Triclinic Zn4Al3GaP4O4 from first principles

This crystal was built from ZnGaNO (Pca21) by replacing N by P, then replacing 75% of the Ga by Al in an ordered pattern.

Our DFT code relaxed the cell in r2SCAN, with our DFT code's soft PAW datasets, plane waves to 500 eV, Gaussian smearing of 0.02 eV. That geometry also served for the hybrid HSE06 (our DFT code). A copy was also relaxed with PBEsol (our DFT code).

Computing times, on virtual CPUs of a shared Intel Xeon server
Method | k-points | One run
r2SCAN (our DFT code) | 4×4×4 | 2.7 min on 2 CPUs
PBEsol (our DFT code) | 4×4×4 | 2.8 min on 1 CPU
HSE06 (our DFT code) | 2×2×2 | 2.4 min on 1 CPU
r2SCAN0 (VASP) | 2×2×2 | not given
One run is the wall time to compute the 16-atom cell from scratch, at fixed geometry with those k-points, plus any analysis of its bands, orbitals and charges, which differs between methods.

The formation energy's elemental references include orthorhombic P.

The crystal is triclinic (P1). Its primitive cell in extended XYZ format, in Å:
16
Lattice="6.0891 -0.0002 0.0014 -0.0002 6.9832 0.0028 0.0014 0.0023 5.8528" pbc="T T T"
P 0.49 4.501 2.125
P 5.614 2.481 5.088
P 2.569 4.5 5.057
P 3.512 2.483 2.13
O 0.514 0.762 2.295
O 5.6 6.173 5.228
O 2.557 0.811 5.227
O 3.542 6.172 2.299
Zn 0.64 0.733 0.232
Zn 5.46 6.249 3.13
Zn 2.392 0.739 3.13
Zn 3.684 6.243 0.205
Al 0.318 4.618 5.661
Al 2.737 4.618 2.741
Al 3.357 2.369 5.662
Ga 5.737 2.431 2.784

Property | r2SCAN | HSE06 | PBEsol
Band gap (eV) | 1.66 | 2.20 | 1.15
Formation energy (eV/atom) | −1.164 | n/a | −1.019
Volume per atom (Å³) | 15.55 | n/a | 15.41
Mean static permittivity | 11.8 | n/a | n/a

In r2SCAN the gap is indirect; the valence edge is mainly P p. r2SCAN0 typically makes a semiconductor's gap 0.7 eV too wide. The hybrid r2SCAN0 in the program VASP disagrees on the band gap, giving 3.16 eV.

At 0 K, r2SCAN finds no imaginary vibration at the zone centre.